Relaxed structures: RbNiCl3

One point defect at a time was put into RbNiCl3: Ni vacancy; Rb vacancy. The perfect cell has 30 atoms. Its lattice was held, and the atoms relaxed.

A neutral Ni vacancy in RbNiCl3 (P63/mmc), 30-atom cell, spin-polarized, relaxed in PBEsol (VASP):
{"group": "R-3", "cell": {"a": 11.908, "c": 17.434}, "sites": [["Cl", "18f", 0, 0.1543, 0.2466], ["Cl", "18f", 0.0002, 0.8393, 0.4009], ["Cl", "18f", 0.002, 0.1569, 0.9177], ["Ni", "3a", 0, 0, 0], ["Ni", "6c", 0, 0, 0.1649], ["Ni", "6c", 0, 0, 0.3317], ["Rb", "18f", 0.0013, 0.3212, 0.4168]]}

A neutral Rb vacancy in RbNiCl3 (P63/mmc), 30-atom cell, spin-polarized, relaxed in PBEsol (VASP):
{"group": "R32", "cell": {"a": 11.908, "c": 17.434}, "sites": [["Cl", "9d", 0, 0.1759, 0], ["Cl", "9e", 0, 0.4928, 0.5], ["Cl", "18f", 0.0025, 0.1814, 0.6669], ["Cl", "18f", 0.0041, 0.4883, 0.8337], ["Ni", "18f", 0.0006, 0.3352, 0.5832], ["Rb", "6c", 0, 0, 0.1683], ["Rb", "9d", 0, 0.6615, 0]]}
